Computed properties of CClN (I4mm)

This crystal was derived from CHN (I4mm) by replacing H by Cl.

VASP relaxed the cell in HSE06+D3, with PBE PAW potentials (C, N, Cl), a 520 eV cutoff, Gaussian smearing of 0.02 eV, 25% exact exchange screened at 0.2 1/Å, and energies, forces and stresses corrected to twice the k-points along each axis by r2SCAN's change. That geometry also served for PBEsol+D3+SOC (GPAW). A copy was also relaxed with r2SCAN+D3(BJ) (our DFT code).

Computing times, on virtual CPUs of a shared AMD EPYC server
Method | k-points | One run
HSE06+D3 (VASP) | 4×4×4 | not given
r2SCAN+D3(BJ) (our DFT code) | 9×9×9 | 28 s on 1 CPU
PBEsol+D3+SOC (GPAW) | 9×9×9 | not given
r2SCAN+rVV10 (VASP) | 9×9×9 | not given
revM06 (VASP) | 5×5×5 | not given
RPA@r2SCAN (VASP) | n/a | not given
One run is the wall time to compute the 3-atom cell from scratch, at fixed geometry with those k-points, plus any analysis of its bands, orbitals and charges, which differs between methods. Semilocal runs correct the energies, forces and stresses of HSE06+D3 (VASP) for a coarse k-mesh, and a single run's time leaves them out. The RPA's time for a cell covers about twenty starts of its program, on the primitive cell and several k-meshes, which count as one run.

The formation energy's elemental references include diamond-cubic C. HSE06+D3 (VASP): In tests on layered crystals, this functional mostly had a layer's own lattice within 1%, but put the layers 2 to 3% too far apart. The HSE06+D3 k-mesh is coarse, which can put its gap about 0.05 eV off.

Property | HSE06+D3 | r2SCAN+D3(BJ) | PBEsol+D3+SOC
Band gap (eV) | 7.11 | 5.97 | 5.65
Formation energy (eV/atom) | n/a | 0.313 | n/a
Volume per atom (Å³) | 24.69 | 23.38 | n/a
Highest TO phonon at Γ (cm⁻¹) | 2341 | 2253 | n/a

In HSE06+D3 the valence edge is mainly Cl p and N p; the conduction edge is mainly Cl s, Cl p and N s. Local-orbital LDA in the program CP2K disagrees on the volume per atom, giving 20.97 Å³. The cohesive energies that follow leave out zero-point motion and spin-orbit coupling. Auxiliary-field quantum Monte Carlo (AFQMC, in our DFT code with VASP) gives a cohesive energy of 4.22 ± 0.06 eV/atom at the HSE06+D3 geometry, while PBEsol gives 4.71, r2SCAN gives 4.19, Hartree-Fock gives 2.32 and the RPA on Hartree-Fock's orbitals gives 3.77.

At 0 K, HSE06+D3 finds no imaginary vibration at the zone centre, though rVV10 in our DFT code finds almost no stiffness against one strain. In r2SCAN+D3(BJ) it is unstable against its elements. The RPA's numerical error is about 5 meV per atom in a crystal with a clear gap and 15 in one without, or at times three times that, so it doesn't resolve smaller differences. In RPA@r2SCAN (VASP), at the HSE06+D3 geometry, this crystal's formation energy from the elements is 0.382 eV/atom.

The crystal is tetragonal (I4mm). Its primitive cell in POSCAR format:
CClN
1.0
-2.559 -2.8272 -2.559
2.559 -2.8272 2.559
-2.559 2.8272 2.559
Cl C N
1 1 1
Direct
0.7518 0.7518 0
0.0356 0.0356 0
0.2402 0.2402 0